Relaxed structures: CaY3Bi4

Films of CaY3Bi4 were cut with (010) or (110) faces. Each has the bulk's composition, and bare surfaces. Indices refer to the conventional cell of the ordered crystal (P2/c). On the cubic axes of the simpler crystal in which Ca and Y aren't told apart, (010) is of the type {110} and (110) is of the type {210}. The in-plane lattice was held at the bulk's, and all atoms relaxed.

CaY3Bi4 (P2/c), relaxed in PBEsol:
{"group": "P2/c", "cell": {"a": 7.707, "b": 8.899, "c": 7.663, "beta": 109.58}, "sites": [["Bi", "4g", 0.2515, 0.3775, 0.5023], ["Bi", "4g", 0.2556, 0.1282, 0.9996], ["Ca", "2e", 0, 0.1235, 0.25], ["Y", "2e", 0, 0.3738, 0.75], ["Y", "2f", 0.5, 0.1239, 0.75], ["Y", "2f", 0.5, 0.3746, 0.25]]}

The (010) surface of CaY3Bi4 (P2/c), 8.8 Å film, relaxed in r2SCAN:
16
Lattice="7.7697 -0.0222 0 -2.5889 7.3651 0 0 0 19.6551" pbc="T T F"
Bi 3.153 1.902 6.211
Bi -1.857 5.452 6.211
Ca 5.827 -0.017 6.596
Y 0.648 3.677 6.846
Y 1.942 -0.006 8.554
Y 4.533 3.666 8.551
Bi 7.114 1.797 8.832
Bi 1.952 5.534 8.832
Bi 3.229 1.808 10.823
Bi -1.933 5.546 10.823
Y 5.827 -0.017 11.101
Y 0.648 3.677 11.104
Y 4.533 3.666 12.809
Ca 1.942 -0.006 13.059
Bi 7.038 1.891 13.444
Bi 2.027 5.441 13.444

The (010) surface of CaY3Bi4 (P2/c), 8.8 Å film, relaxed in PBEsol:
16
Lattice="7.6635 -0.0259 0 -2.5573 7.2717 0 0 0 19.6551" pbc="T T F"
Bi 3.115 1.88 6.251
Bi -1.841 5.378 6.251
Ca 5.748 -0.019 6.617
Y 0.637 3.629 6.879
Y 1.916 -0.006 8.555
Y 4.469 3.616 8.565
Bi 7.011 1.764 8.859
Bi 1.927 5.469 8.859
Bi 3.179 1.777 10.796
Bi -1.905 5.482 10.796
Y 5.748 -0.019 11.1
Y 0.637 3.629 11.09
Y 4.469 3.616 12.777
Ca 1.916 -0.006 13.038
Bi 6.947 1.868 13.404
Bi 1.991 5.365 13.404

The (110) surface of CaY3Bi4 (P2/c), 11.2 Å film, relaxed in r2SCAN:
32
Lattice="7.7697 -0.0141 0 -2.5889 11.6358 0 0 0 22.8576" pbc="T T F"
Bi -0.566 3.776 6.325
Bi 1.921 9.423 6.308
Ca 5.889 0.762 6.561
Y 0.816 6.54 6.753
Bi 3.417 5.375 7.702
Bi -1.873 11.27 7.797
Y 4.367 8.445 8.035
Y 1.799 2.624 8.069
Y 5.886 4.271 9.209
Y 0.657 10.099 9.166
Bi 4.452 1.424 9.31
Bi -0.767 7.257 9.254
Y 7.1 0.224 10.67
Ca 1.947 6.054 10.675
Bi 0.596 3.12 10.84
Bi 3.153 9.037 10.795
Bi -0.621 10.73 12.018
Bi 4.591 4.799 12.063
Y 3.233 1.976 12.187
Ca 5.797 7.782 12.182
Bi 5.882 0.776 13.548
Bi 0.742 6.593 13.604
Y 1.859 9.565 13.648
Y -0.682 3.751 13.691
Y 3.377 5.391 14.822
Y -1.824 11.226 14.788
Bi 1.848 2.58 15.06
Bi 4.328 8.461 15.156
Y -0.841 7.31 16.105
Ca 4.444 1.438 16.296
Bi 5.824 4.413 16.55
Bi 0.541 10.075 16.533

The (110) surface of CaY3Bi4 (P2/c), 11.2 Å film, relaxed in PBEsol:
32
Lattice="7.6635 -0.0165 0 -2.5573 11.4906 0 0 0 22.8576" pbc="T T F"
Bi -0.59 3.741 6.389
Bi 1.861 9.32 6.367
Ca 5.772 0.769 6.618
Y 0.779 6.469 6.823
Bi 3.394 5.304 7.693
Bi -1.846 11.136 7.803
Y 1.771 2.603 8.097
Y 4.301 8.344 8.052
Y 5.807 4.214 9.249
Y 0.641 9.976 9.197
Bi -0.781 7.178 9.323
Bi 4.376 1.412 9.359
Ca 1.937 5.971 10.64
Y 7.008 0.221 10.656
Bi 3.109 8.922 10.8
Bi 0.594 3.084 10.856
Bi -0.624 10.592 12.002
Bi 4.525 4.738 12.058
Y 3.183 1.948 12.202
Ca 5.698 7.689 12.217
Bi 5.815 0.757 13.498
Bi 0.752 6.499 13.535
Y 1.828 9.445 13.608
Y -0.67 3.7 13.661
Y 3.333 5.315 14.806
Y -1.8 11.074 14.761
Bi 1.817 2.541 15.055
Bi 4.241 8.355 15.164
Y -0.808 7.207 16.035
Ca 4.42 1.4 16.239
Bi 5.773 4.34 16.49
Bi 0.561 9.935 16.469
